Computed properties of MgCd2HgSeTe3 (Cm)

This crystal was modelled from MgCd3SeTe3 (Cm; itself made from CdTe by substitution) by replacing 33.3% of the Cd by Hg in an ordered pattern.

Method
The geometry is from r2SCAN (our DFT code, 500 eV cutoff) under symmetry constraints. Single-point runs followed with the hybrid HSE06 (VASP). Values from PBEsol (our DFT code) follow a separate relaxation.

Computing times, on virtual CPUs of a shared AMD EPYC server
Method | k-points | One run
r2SCAN (our DFT code) | 6×4×6 | 2.4 min on 1 CPU
r2SCAN (VASP) | 6×4×6 | not given
PBEsol (our DFT code) | 6×4×6 | 2 min on 1 CPU
mBJ (VASP) | 6×4×6 | not given
r2SCAN-L (VASP) | 6×4×6 | not given
M11 (VASP) | 3×2×3 | not given
HSE06 (VASP) | 3×2×3 | not given
One run is the wall time to compute the 8-atom cell from scratch, at fixed geometry with those k-points, plus any analysis of its bands, orbitals and charges, which differs between methods.

Spin-orbit coupling is left out of the properties listed below, though the crystal holds Hg and Te.

Structure
Monoclinic, Cm (No. 8), with a = 16.833 Å, b = 4.563 Å, c = 7.841 Å, β = 117.8°
Mg 2a (0.5012, 0, 0.172)
Se 2a (0.1883, 0, 0.856)
Hg 2a (0.0052, 0, 0.666)
Cd 2a (0.7427, 0, 0.065), 2a (0.2501, 0, 0.597)
Te 2a (0.9344, 0, 0.260), 2a (0.6872, 0, 0.357), 2a (0.4409, 0, 0.777)

Mg has 4 Te at 2.77 Å; Hg has 1 Se at 2.73 and 3 Te at 2.83 Å.

Stability
At 0 K, r2SCAN finds no imaginary vibration at the zone centre.

Properties
Band gap (eV): r2SCAN gives 0.85, HSE06 gives 1.24, PBEsol gives 0.39
Formation energy (eV/atom): r2SCAN gives −0.622, PBEsol gives −0.455
Volume per atom (Å³): r2SCAN gives 33.31, PBEsol gives 32.47
Bulk modulus (GPa): PBEsol gives 41
Harmonic-mean electron mass (m_e): r2SCAN gives 0.093, PBEsol gives 0.051
Harmonic-mean hole mass (m_e): r2SCAN gives 0.26, PBEsol gives 0.17

In r2SCAN the gap is direct; the valence edge is mainly Te p. M11 typically makes a semiconductor's gap 4.2 eV too wide. The hybrid M11 in the program VASP disagrees on the band gap, giving 5.49 eV.